Relaxed structures: VPt2Se6

Sheets with different numbers of (001) layers were taken from layered VPt2Se6, stacked as in the bulk. Indices refer to the conventional cell of the ordered crystal (C2/m). On the hexagonal axes of the simpler crystal in which V and Pt aren't told apart, (001) is of the type {0001}. Each sheet stands free in vacuum, and its atoms and in-plane lattice relaxed.

A sheet of VPt2Se6 (C2/m), 1 layer, spin-polarized, unstable to distortion according to a learned potential, relaxed in PBE+D3(BJ) (GPAW):
9
Lattice="9.4762 -0.0129 0 -0.6778 3.5324 0 0 0 15.8298" pbc="T T F"
Se 8.157 1.565 6.434
Se 2.026 0.389 6.464
Se 4.734 2.74 6.548
V 0 0 7.915
Pt 6.13 1.176 7.917
Pt 2.668 2.343 7.913
Se 4.065 0.78 9.282
Se 0.641 1.954 9.395
Se 6.772 3.131 9.366

A sheet of VPt2Se6 (C2/m), 2 layers, spin-polarized, relaxed in PBE+D3(BJ) (GPAW):
18
Lattice="9.306 -0.0682 0 -0.6862 3.5761 0 0 0 20.9985" pbc="T T F"
Se 8.162 1.566 6.139
Se 2.019 0.388 6.511
Se 4.847 2.784 6.489
Pt 6.289 1.207 7.832
Pt 2.742 2.38 7.839
V 8.359 3.458 7.754
Se 0.613 1.972 9.072
Se 4.179 0.802 9.155
Se 6.721 3.144 9.451
Se 1.922 0.369 11.548
Se 4.465 2.711 11.843
Se 8.031 1.541 11.927
V 0.284 0.055 13.245
Pt 5.901 1.132 13.159
Pt 2.354 2.306 13.167
Se 3.796 0.728 14.51
Se 6.624 3.125 14.488
Se 0.482 1.946 14.859
